Monoclinic PbSi5Ge3C3 from first principles

PbSi5Ge3C3 was built from SnSi5Ge6 (Cm; itself made from SiGe by substitution) by replacing Sn by Pb, then replacing 50% of the Ge by C in an ordered pattern.

Structure relaxed by r2SCAN in the program VASP. Relaxed separately: PBEsol (VASP) and the machine-learned potential PET-MAD-S 1.6.

Computing times, on virtual CPUs of a shared Intel Xeon server
Method | k-points | One run
r2SCAN (VASP) | 8×4×8 | not given
r2SCAN (GPAW) | 8×4×8 | 9.3 min on 8 CPUs
PBEsol (VASP) | 8×4×8 | not given
rSCAN (VASP) | 8×4×8 | not given
PET-MAD-S 1.6 | n/a | under 1 s on 1 CPU
One run is the wall time to compute the 12-atom cell from scratch, at fixed geometry with those k-points, plus any analysis of its bands, orbitals and charges, which differs between methods.

The formation energy's elemental references include diamond-cubic C. The density of states is a broadened average over interpolated bands, and can be 20% or more from the value at the Fermi level itself.

The crystal is monoclinic (Cm). Its primitive cell in POSCAR format:
PbSi5Ge3C3
1.0
0 3.5341 0
-1.6492 0 7.088
7.9879 -1.767 0.0367
Si C Ge Pb
5 3 3 1
Direct
0.9881 0.0026 0.9762
0.6708 0.8068 0.3417
0.6775 0.3689 0.3549
0.9802 0.4804 0.9604
0.356 0.1751 0.7121
0.4256 0.9917 0.8512
0.7371 0.6224 0.4742
0.4192 0.4312 0.8383
0.0725 0.7782 0.1451
0.0819 0.2967 0.1639
0.7572 0.1247 0.5145
0.3338 0.6712 0.6676

At 0 K, PET-MAD-S 1.6 finds no imaginary vibration in a supercell of 24 atoms. In r2SCAN it is unstable against its elements.

Property | Method and value
Formation energy (eV/atom) | r2SCAN gives 0.362, PBEsol gives 0.379, PET-MAD-S 1.6 gives 0.365
Volume per atom (Å³) | r2SCAN gives 16.69, PBEsol gives 16.57, PET-MAD-S 1.6 gives 16.64
Bulk modulus (GPa) | PET-MAD-S 1.6 gives 103
Density of states within 0.4 eV of E_F (states/eV per atom) | r2SCAN gives 0.14, PBEsol gives 0.21

It has no band gap in r2SCAN. The tight-binding model GFN1-xTB has no result, as it failed a test of convergence.